Relaxed structures: HfZr3Si4S4

In HfZr3Si4S4, every S atom was replaced by O or Se. Each began in the structure of HfZr3Si4S4, and the atoms and the lattice relaxed within its symmetry.

HfZr3Si4O4 (I4mm), relaxed in PBEsol (VASP):
{"group": "I4mm", "cell": {"a": 4.634, "c": 14.453}, "sites": [["Hf", "2a", 0, 0, 0.4051], ["O", "2a", 0, 0, 0.0562], ["O", "2a", 0, 0, 0.5538], ["O", "4b", 0, 0.5, 0.4437], ["Si", "8c", 0.2499, 0.2499, 0.2504], ["Zr", "2a", 0, 0, 0.9046], ["Zr", "4b", 0, 0.5, 0.0955]]}

HfZr3Si4Se4 (I4mm), relaxed in r2SCAN (VASP):
{"group": "I4mm", "cell": {"a": 5.042, "c": 17.95}, "sites": [["Hf", "2a", 0, 0, 0.3696], ["Se", "2a", 0, 0, 0.0681], ["Se", "2a", 0, 0, 0.568], ["Se", "4b", 0, 0.5, 0.4312], ["Si", "8c", 0.2496, 0.2496, 0.2504], ["Zr", "2a", 0, 0, 0.8704], ["Zr", "4b", 0, 0.5, 0.1298]]}

HfZr3Si4Se4 (I4mm), held on the lattice of HfZr3Si4S4, relaxed in r2SCAN (VASP):
{"group": "I4mm", "cell": {"a": 5.002, "c": 16.274}, "sites": [["Hf", "2a", 0, 0, 0.3788], ["Se", "2a", 0, 0, 0.0602], ["Se", "2a", 0, 0, 0.5593], ["Se", "4b", 0, 0.5, 0.4394], ["Si", "8c", 0.2497, 0.2497, 0.2505], ["Zr", "2a", 0, 0, 0.8792], ["Zr", "4b", 0, 0.5, 0.1209]]}

HfZr3Si4Se4 (I4mm), held on the lattice of HfZr3Si4S4, relaxed in PBEsol (VASP):
{"group": "I4mm", "cell": {"a": 4.959, "c": 16.084}, "sites": [["Hf", "2a", 0, 0, 0.3797], ["Se", "2a", 0, 0, 0.0588], ["Se", "2a", 0, 0, 0.5579], ["Se", "4b", 0, 0.5, 0.4409], ["Si", "8c", 0.2498, 0.2498, 0.2504], ["Zr", "2a", 0, 0, 0.8799], ["Zr", "4b", 0, 0.5, 0.1202]]}
